Relaxed structures: InGaO3

In InGaO3, every Ga atom was replaced by Al or Sc. Each began in the structure of InGaO3, and the atoms and the lattice relaxed within its symmetry.

InGaO3 (R32), relaxed in r2SCAN:
{"group": "R32", "cell": {"a": 5.268, "c": 13.911}, "sites": [["Ga", "6c", 0, 0, 0.1049], ["In", "6c", 0, 0, 0.3923], ["O", "9d", 0, 0.2783, 0], ["O", "9e", 0, 0.6756, 0.5]]}

InAlO3 (R32), relaxed in r2SCAN:
{"group": "R32", "cell": {"a": 5.181, "c": 13.605}, "sites": [["Al", "6c", 0, 0, 0.1028], ["In", "6c", 0, 0, 0.3926], ["O", "9d", 0, 0.2706, 0], ["O", "9e", 0, 0.6622, 0.5]]}

InScO3 (R32), relaxed in r2SCAN:
{"group": "R32", "cell": {"a": 5.41, "c": 14.492}, "sites": [["In", "6c", 0, 0, 0.3936], ["O", "9d", 0, 0.2898, 0], ["O", "9e", 0, 0.6927, 0.5], ["Sc", "6c", 0, 0, 0.1058]]}

InScO3 (R32), held on the lattice of InGaO3, relaxed in r2SCAN:
{"group": "R32", "cell": {"a": 5.268, "c": 13.912}, "sites": [["In", "6c", 0, 0, 0.3919], ["O", "9d", 0, 0.2883, 0], ["O", "9e", 0, 0.6941, 0.5], ["Sc", "6c", 0, 0, 0.1074]]}
